Computed properties of HfRu2Cd (P4/mmm)

This crystal was derived from HfRu2In (P4/mmm) by replacing In by Cd.

Structure relaxed by r2SCAN in our DFT code. Relaxed separately: the hybrid HSE06 (our DFT code) and PBEsol (our DFT code).

Computing times, on virtual CPUs of a shared AMD EPYC server
Method | k-points | One run
r2SCAN (our DFT code) | 8×8×11 | 53 s on 1 CPU
PBEsol (our DFT code) | 8×8×11 | 36 s on 1 CPU
mBEEF (VASP) | 8×8×11 | not given
rSCAN (GPAW) | 8×8×11 | not given
HSE06 (our DFT code) | 7×7×9 | 54 s on 6 CPUs
PBEsol+DMFT (w2dynamics) | 16×12×12 | not given
One run is the wall time to compute the 4-atom cell from scratch, at fixed geometry with those k-points, plus any analysis of its bands, orbitals and charges, which differs between methods. DMFT's k-points and times are for primitive cells, which can have fewer atoms, and one run covers its bands and all the iterations of its loop.

r2SCAN tends to overstate a metal's moments. The plasma energy is the unscreened one, from the bands' slopes on the Fermi surface, which was sampled on a fine grid of its own, and not on the k-mesh. It is not the plasmon's energy, which is shifted by transitions between bands. Among metals that have been measured, Drude fits to optical data mostly come within 10% of such values for simple and noble metals. They are up to about 40% lower for transition metals and their compounds, and lower still for strongly correlated ones. The mean over directions is a root mean square. Spin-orbit coupling can matter with Hf: in tests on metals with 5d elements, it lowered the plasma energy by 5% typically and 17% at most. HSE06 tends to make a metal's bands too wide and its moments too large, so a GGA is often nearer to measurement. The spins were started parallel, and another order may lie lower.

{"space_group": "P4/mmm (No. 123)", "abc_angstrom": [4.458, 4.458, 3.298], "angles": [90, 90, 90], "sites": [["Ru", "2e", 0, 0.5, 0.5], ["Cd", "1c", 0.5, 0.5, 0], ["Hf", "1a", 0, 0, 0]]}

At 0 K, PBEsol finds no imaginary vibration at the zone centre.

Property | r2SCAN | HSE06 | PBEsol
Formation energy (eV/atom) | −0.208 | −0.277 | −0.147
Spin moment per atom (μB) | 0.19 | 0.25 | 0.12
Volume per atom (Å³) | 16.39 | 16.37 | 16.06
Drude plasma energy (mean over directions), in eV | 4.82 | n/a | 4.72

It has no band gap in r2SCAN, and the states at the Fermi level are mainly Ru d. It has none in HSE06 either. Dynamical mean-field theory (PBEsol+DMFT in w2dynamics; U = 4.7 eV and J = 0.62 eV on Ru d) describes the paramagnet at 600 K. Such results depend on U and J. The paramagnet is a Fermi liquid. It has a mass enhancement of 1.3 and no large unscreened d moment.